Relaxed structures: InN

Shear strain was applied to InN between [1-100] and [11-20]. The strain is the decrease of the right angle between them, in hundredths of a radian. Only the atoms relaxed in the strained cells.

InN (P63mc), relaxed in optPBE-vdW (VASP):
{"group": "P6_3mc", "cell": {"a": 3.591, "c": 5.814}, "sites": [["In", "2b", "1/3", "2/3", 0.9983], ["N", "2b", "1/3", "2/3", 0.3767]]}

InN (P63mc), relaxed in PBEsol+D3(BJ) (GPAW):
{"group": "P6_3mc", "cell": {"a": 3.51, "c": 5.668}, "sites": [["In", "2b", "1/3", "2/3", 0.998], ["N", "2b", "1/3", "2/3", 0.377]]}

InN (P63mc), relaxed in r2SCAN+D4 (our DFT code):
{"group": "P6_3mc", "cell": {"a": 3.538, "c": 5.705}, "sites": [["In", "2b", "1/3", "2/3", 0.9978], ["N", "2b", "1/3", "2/3", 0.3772]]}

InN (P63mc), relaxed in B3LYP (our DFT code):
{"group": "P6_3mc", "cell": {"a": 3.574, "c": 5.777}, "sites": [["In", "2b", "1/3", "2/3", 0.9981], ["N", "2b", "1/3", "2/3", 0.3769]]}

InN (P63mc), relaxed in LDA (SIESTA):
{"group": "P6_3mc", "cell": {"a": 3.525, "c": 5.694}, "sites": [["In", "2b", "1/3", "2/3", 0.9981], ["N", "2b", "1/3", "2/3", 0.3769]]}

InN (P63mc), +1.12% shear strain between [1-100] and [11-20], relaxed in r2SCAN (our DFT code):
{"group": "P2_1", "cell": {"a": 3.53, "b": 5.722, "c": 3.548, "beta": 119.52}, "sites": [["In", "2a", 0.3333, 0.0022, 0.6676], ["N", "2a", 0.3333, 0.6228, 0.6686]]}

InN (P63mc), +1.12% shear strain between [1-100] and [11-20], relaxed in PBEsol (our DFT code):
{"group": "P2_1", "cell": {"a": 3.52, "b": 5.714, "c": 3.537, "beta": 119.52}, "sites": [["In", "2a", 0.3333, 0.0019, 0.6676], ["N", "2a", 0.3333, 0.6231, 0.6686]]}

InN (P63mc), +1.12% shear strain between [1-100] and [11-20], relaxed in optPBE-vdW (VASP):
{"group": "P2_1", "cell": {"a": 3.574, "b": 5.814, "c": 3.591, "beta": 119.52}, "sites": [["In", "2a", 0.3333, 0.0017, 0.6676], ["N", "2a", 0.3333, 0.6233, 0.6686]]}

InN (P63mc), +1.12% shear strain between [1-100] and [11-20], relaxed in r2SCAN+D4 (our DFT code):
{"group": "P2_1", "cell": {"a": 3.521, "b": 5.705, "c": 3.538, "beta": 119.52}, "sites": [["In", "2a", 0.3333, 0.0022, 0.6676], ["N", "2a", 0.3333, 0.6228, 0.6686]]}

InN (P63mc), +1.12% shear strain between [1-100] and [11-20], relaxed in HSE06 (our DFT code):
{"group": "P2_1", "cell": {"a": 3.52, "b": 5.703, "c": 3.537, "beta": 119.52}, "sites": [["In", "2a", 0.3333, 0.0022, 0.6676], ["N", "2a", 0.3333, 0.6228, 0.6686]]}

InN (P63mc), +1.12% shear strain between [1-100] and [11-20], relaxed in B3LYP (our DFT code):
{"group": "P2_1", "cell": {"a": 3.556, "b": 5.778, "c": 3.574, "beta": 119.52}, "sites": [["In", "2a", 0.3333, 0.0019, 0.6674], ["N", "2a", 0.3333, 0.6231, 0.6685]]}

InN (P63mc), +1.12% shear strain between [1-100] and [11-20], relaxed in LDA (SIESTA):
{"group": "P2_1", "cell": {"a": 3.508, "b": 5.695, "c": 3.525, "beta": 119.52}, "sites": [["In", "2a", 0.3334, 0.0019, 0.6674], ["N", "2a", 0.3333, 0.6231, 0.6688]]}

InN (P63mc), +2.25% shear strain between [1-100] and [11-20], relaxed in r2SCAN (our DFT code):
{"group": "P2_1", "cell": {"a": 3.513, "b": 5.722, "c": 3.548, "beta": 119.03}, "sites": [["In", "2a", 0.3333, 0.0022, 0.6686], ["N", "2a", 0.3332, 0.6228, 0.6705]]}

InN (P63mc), +2.25% shear strain between [1-100] and [11-20], relaxed in PBEsol (our DFT code):
{"group": "P2_1", "cell": {"a": 3.502, "b": 5.714, "c": 3.537, "beta": 119.03}, "sites": [["In", "2a", 0.3333, 0.0019, 0.6686], ["N", "2a", 0.3332, 0.6231, 0.6706]]}

InN (P63mc), +2.25% shear strain between [1-100] and [11-20], relaxed in optPBE-vdW (VASP):
{"group": "P2_1", "cell": {"a": 3.556, "b": 5.814, "c": 3.591, "beta": 119.03}, "sites": [["In", "2a", 0.3334, 0.0017, 0.6685], ["N", "2a", 0.3332, 0.6233, 0.6705]]}

InN (P63mc), +2.25% shear strain between [1-100] and [11-20], relaxed in r2SCAN+D4 (our DFT code):
{"group": "P2_1", "cell": {"a": 3.504, "b": 5.705, "c": 3.539, "beta": 119.03}, "sites": [["In", "2a", 0.3333, 0.0022, 0.6686], ["N", "2a", 0.3332, 0.6228, 0.6705]]}

InN (P63mc), +2.25% shear strain between [1-100] and [11-20], relaxed in HSE06 (our DFT code):
{"group": "P2_1", "cell": {"a": 3.503, "b": 5.703, "c": 3.538, "beta": 119.03}, "sites": [["In", "2a", 0.3333, 0.0022, 0.6685], ["N", "2a", 0.3332, 0.6228, 0.6704]]}

InN (P63mc), +2.25% shear strain between [1-100] and [11-20], relaxed in B3LYP (our DFT code):
{"group": "P2_1", "cell": {"a": 3.539, "b": 5.778, "c": 3.574, "beta": 119.03}, "sites": [["In", "2a", 0.3333, 0.0019, 0.6682], ["N", "2a", 0.3332, 0.6231, 0.6702]]}

InN (P63mc), +2.25% shear strain between [1-100] and [11-20], relaxed in LDA (SIESTA):
{"group": "P2_1", "cell": {"a": 3.49, "b": 5.695, "c": 3.525, "beta": 119.03}, "sites": [["In", "2a", 0.3333, 0.0019, 0.6682], ["N", "2a", 0.3332, 0.6231, 0.671]]}

InN (P63mc), +3.38% shear strain between [1-100] and [11-20], relaxed in r2SCAN (our DFT code):
{"group": "P2_1", "cell": {"a": 3.496, "b": 5.722, "c": 3.548, "beta": 118.54}, "sites": [["In", "2a", 0.3333, 0.0022, 0.6696], ["N", "2a", 0.333, 0.6228, 0.6723]]}

InN (P63mc), +3.38% shear strain between [1-100] and [11-20], relaxed in PBEsol (our DFT code):
{"group": "P2_1", "cell": {"a": 3.485, "b": 5.714, "c": 3.537, "beta": 118.54}, "sites": [["In", "2a", 0.3333, 0.0019, 0.6695], ["N", "2a", 0.333, 0.6231, 0.6725]]}

InN (P63mc), +3.38% shear strain between [1-100] and [11-20], relaxed in optPBE-vdW (VASP):
{"group": "P2_1", "cell": {"a": 3.539, "b": 5.814, "c": 3.592, "beta": 118.54}, "sites": [["In", "2a", 0.3334, 0.0017, 0.6694], ["N", "2a", 0.333, 0.6233, 0.6723]]}

InN (P63mc), +3.38% shear strain between [1-100] and [11-20], relaxed in PBEsol+D3(BJ) (GPAW):
{"group": "P2_1", "cell": {"a": 3.459, "b": 5.668, "c": 3.511, "beta": 118.54}, "sites": [["In", "2a", 0.3333, 0.002, 0.6696], ["N", "2a", 0.333, 0.623, 0.6727]]}

InN (P63mc), +3.38% shear strain between [1-100] and [11-20], relaxed in r2SCAN+D4 (our DFT code):
{"group": "P2_1", "cell": {"a": 3.487, "b": 5.705, "c": 3.539, "beta": 118.54}, "sites": [["In", "2a", 0.3333, 0.0022, 0.6696], ["N", "2a", 0.333, 0.6228, 0.6724]]}

InN (P63mc), +3.38% shear strain between [1-100] and [11-20], relaxed in HSE06 (our DFT code):
{"group": "P2_1", "cell": {"a": 3.486, "b": 5.703, "c": 3.538, "beta": 118.54}, "sites": [["In", "2a", 0.3333, 0.0023, 0.6694], ["N", "2a", 0.333, 0.6227, 0.6723]]}

InN (P63mc), +3.38% shear strain between [1-100] and [11-20], relaxed in B3LYP (our DFT code):
{"group": "P2_1", "cell": {"a": 3.521, "b": 5.778, "c": 3.574, "beta": 118.54}, "sites": [["In", "2a", 0.3333, 0.0019, 0.6691], ["N", "2a", 0.3331, 0.6231, 0.672]]}

InN (P63mc), +3.38% shear strain between [1-100] and [11-20], relaxed in LDA (SIESTA):
{"group": "P2_1", "cell": {"a": 3.473, "b": 5.695, "c": 3.525, "beta": 118.54}, "sites": [["In", "2a", 0.3334, 0.0019, 0.6689], ["N", "2a", 0.3329, 0.6231, 0.6731]]}
